Relaxed structures: Zr2TaGe2

Films of Zr2TaGe2 were cut with (100) or (101) faces. Each has the bulk's composition, and bare surfaces. Indices refer to the conventional cell of the ordered crystal (P4/mbm). The in-plane lattice was held at the bulk's, and all atoms relaxed.

The (101) surface of Zr2TaGe2 (P4/mbm), 9.9 Å film, relaxed in r2SCAN:
30
Lattice="6.9688 0 0 0 7.9283 0 0 0 22.3468" pbc="T T F"
Ge 2.469 6.22 6.571
Zr 5.603 2.094 6.72
Ge 4.358 7.752 7.288
Ta 6.965 6.812 7.448
Zr 1.237 4.129 7.68
Ge 1.019 1.335 7.943
Zr 4.658 5.033 8.098
Ta 3.528 2.127 8.747
Ge 6.116 2.958 9.179
Zr 2.304 7.218 9.27
Zr 5.727 0.216 9.767
Ge 2.605 4.442 9.928
Ta 0.023 5.31 10.255
Ge 4.401 6.032 10.778
Zr 1.252 2.325 10.879
Zr 4.736 3.338 11.467
Ge 0.917 7.559 11.569
Ta 3.507 0.353 12.092
Ge 6.089 1.22 12.419
Zr 2.243 5.447 12.579
Zr 5.789 6.373 13.077
Ge 2.631 2.705 13.168
Ta 0.044 3.536 13.6
Zr 1.174 0.63 14.249
Ge 4.504 4.328 14.404
Zr 4.722 1.534 14.667
Ta 3.481 6.779 14.899
Ge 0.873 5.839 15.059
Zr 2.118 3.569 15.627
Ge 5.954 7.371 15.776

The (101) surface of Zr2TaGe2 (P4/mbm), 9.9 Å film, relaxed in PBEsol:
30
Lattice="6.9278 0 0 0 7.8699 0 0 0 22.3468" pbc="T T F"
Ge 2.455 6.157 6.619
Zr 5.575 2.074 6.762
Ge 4.329 7.688 7.339
Ta 6.916 6.749 7.489
Zr 1.223 4.078 7.714
Ge 1.019 1.311 7.962
Zr 4.634 4.985 8.142
Ta 3.507 2.107 8.771
Ge 6.08 2.925 9.203
Zr 2.289 7.161 9.295
Zr 5.7 0.208 9.779
Ge 2.588 4.406 9.942
Ta 0.022 5.26 10.276
Ge 4.374 5.989 10.781
Zr 1.246 2.304 10.88
Zr 4.71 3.317 11.467
Ge 0.91 7.501 11.565
Ta 3.486 0.361 12.071
Ge 6.052 1.215 12.405
Zr 2.236 5.413 12.568
Ge 2.616 2.695 13.144
Zr 5.753 6.33 13.052
Ta 0.043 3.514 13.576
Zr 1.17 0.636 14.205
Ge 4.483 4.31 14.385
Zr 4.687 1.543 14.633
Ta 3.452 6.742 14.858
Ge 0.866 5.802 15.008
Zr 2.111 3.547 15.585
Ge 5.919 7.334 15.728
